Crystal record: K2SnZn2Te4 (C2/m)

K2SnZn2Te4 was built from Cs2SnZn2Te4 (C2/m) by replacing Cs by K.

We optimised the atoms and lattice with plane-wave HSE06 in our DFT code, keeping the symmetry. For comparison we relaxed it with r2SCAN (our DFT code), r2SCAN+SOC (our DFT code) and PBEsol+U (VASP; U = 5 eV on Zn d).

Computing times, on virtual CPUs of a shared AMD EPYC server
Method | k-points | One run
HSE06 (our DFT code) | 4×4×2 | 53 s on 2 CPUs
r2SCAN (our DFT code) | 5×5×3 | 95 s on 1 CPU
PBEsol+U (VASP) | 5×5×3 | not given
SCAN+rVV10 (VASP) | 5×5×3 | not given
r2SCAN+SOC (our DFT code) | 5×5×3 | 1.9 min on 2 CPUs
HISS (our DFT code) | 4×4×2 | 55 s on 2 CPUs
One run is the wall time to compute the 9-atom cell from scratch, at fixed geometry with those k-points, plus any analysis of its bands, orbitals and charges, which differs between methods. Semilocal runs correct the energies, forces and stresses of HSE06 (our DFT code) and HISS (our DFT code) for a coarse k-mesh, and a single run's time leaves them out.

The HSE06 k-mesh is coarse, which can put its gap about 0.05 eV off.

The crystal is monoclinic, C2/m (No. 12), with a = 16.799 Å, b = 4.458 Å, c = 8.534 Å, β = 110.1°. Its sites are Zn 4i (0.3281, 0, 0.023); Sn 2a (0, 0, 0); Te 4i (0.2055, 0, 0.176), 4i (0.4787, 0, 0.248); K 4i (0.1255, 0, 0.547). Zn has 4 Te at 2.60 to 2.79 Å; Sn has 6 Te at 3.18 to 3.26 Å.

Property | HSE06 | r2SCAN | r2SCAN+SOC | PBEsol+U
Band gap (eV) | 1.02 | 0.64 | 0.61 | 0.44
Formation energy (eV/atom) | −0.731 | −0.736 | −0.727 | n/a
Volume per atom (Å³) | 33.35 | 33.05 | 33.06 | 31.66
Harmonic-mean hole mass (m_e) | n/a | 0.53 | 0.56 | 0.48
Highest TO phonon at Γ (cm⁻¹) | 196 | 196 | n/a | n/a

In HSE06 the gap is indirect.

At 0 K, HSE06 finds no imaginary vibration at the zone centre.